Relaxed structures: NaYAgIn

Films of NaYAgIn with (110) faces were cut to different thicknesses. Each has the bulk's composition, and bare surfaces. The in-plane lattice was held at the bulk's, and all atoms relaxed.

The (110) surface of NaYAgIn (P4mm), 5.1 Å film, relaxed in PBE (GPAW):
8
Lattice="7.7463 0 0 0 5.1249 0 0 0 15.5647" pbc="T T F"
Na 3.814 2.562 5.941
Y 0.018 2.562 6.542
In 5.717 0 6.68
Ag 2.071 0 6.964
Ag 2.071 2.562 8.601
In 5.717 2.562 8.885
Y 0.018 0 9.023
Na 3.814 0 9.623

The (110) surface of NaYAgIn (P4mm), 7.7 Å film, relaxed in PBE (GPAW):
12
Lattice="7.7463 0 0 0 5.1249 0 0 0 18.1294" pbc="T T F"
Na 3.843 2.562 6.203
In 5.87 0 6.532
Y 0.053 2.562 6.54
Ag 1.874 0 6.701
Y 0.082 0 9.065
Na 3.774 0 9.065
Ag 1.842 2.562 9.065
In 5.879 2.562 9.065
Ag 1.874 0 11.428
In 5.87 0 11.597
Y 0.053 2.562 11.589
Na 3.843 2.562 11.926

The (110) surface of NaYAgIn (P4mm), 10.3 Å film, relaxed in PBE (GPAW):
16
Lattice="7.7463 0 0 0 5.1249 0 0 0 20.6941" pbc="T T F"
Na 3.825 2.562 6.161
Y 0.058 2.562 6.478
In 5.869 0 6.6
Ag 1.889 0 6.788
Ag 1.882 2.562 8.8
In 5.851 2.562 8.899
Y 0.096 0 9.105
Na 3.769 0 9.201
Na 3.769 2.562 11.493
Y 0.096 2.562 11.589
In 5.851 0 11.795
Ag 1.882 0 11.894
Ag 1.889 2.562 13.906
In 5.869 2.562 14.094
Y 0.058 0 14.216
Na 3.825 0 14.533
